Crystal record: NaAg3Br3I (P4/mmm)

NaAg3Br3I was built from Na4Br3I (Pm-3m) by replacing 75% of the Na by Ag in an ordered pattern.

Method
Our DFT code relaxed the cell in HSE06, with our DFT code's soft PAW datasets, plane waves to 420 eV, Gaussian smearing of 0.02 eV. A copy was also relaxed with r2SCAN (our DFT code) and the machine-learned potential PET-OMAD-S.

Computing times, on virtual CPUs of a shared AMD EPYC server
Method | k-points | One run
HSE06 (our DFT code) | 5×5×5 | 40 s on 4 CPUs
r2SCAN (our DFT code) | 5×5×5 | 38 s on 1 CPU
PBE0 (our DFT code) | 3×3×3 | 40 s on 1 CPU
PET-OMAD-S | n/a | under 1 s on 1 CPU
One run is the wall time to compute the 8-atom cell from scratch, at fixed geometry with those k-points, plus any analysis of its bands, orbitals and charges, which differs between methods. Semilocal runs correct the energies, forces and stresses of PBE0 (our DFT code) for a coarse k-mesh, and a single run's time leaves them out.

A machine-learned potential finds that this structure, once disturbed, distorts and gains at least 37 meV per atom. Spin-orbit coupling is left out of the properties listed below, though the crystal holds I. The formation energy's elemental references include the Br2 molecule and the I2 molecule.

Properties
Band gap (eV): HSE06 gives 1.81, r2SCAN gives 1.16
Formation energy (eV/atom): HSE06 gives −0.774, r2SCAN gives −0.819, PET-OMAD-S gives −0.634
Volume per atom (Å³): HSE06 gives 26.55, r2SCAN gives 25.95, PET-OMAD-S gives 24.63
Bulk modulus (GPa): PET-OMAD-S gives 40
Harmonic-mean electron mass (m_e): r2SCAN gives 0.228
Harmonic-mean hole mass (m_e): r2SCAN gives 0.46

In HSE06 the gap is indirect. PBEsol in the program VASP disagrees on the band gap, giving 0.37 eV. SG4 typically makes a semiconductor's gap 1.2 eV too narrow. SG4 in the program VASP disagrees on the band gap, giving 0.41 eV.

Stability
At 0 K, HSE06 finds it unstable, with imaginary vibration at the zone centre (down to 26i cm⁻¹), though r2SCAN finds no imaginary vibration at the zone centre.

Structure
Tetragonal, P4/mmm (No. 123), with a = 5.887 Å, c = 6.130 Å
Ag 1a (0, 0, 0), 2e (0, 1/2, 1/2)
Na 1c (1/2, 1/2, 0)
Br 2f (0, 1/2, 0), 1b (0, 0, 1/2)
I 1d (1/2, 1/2, 1/2)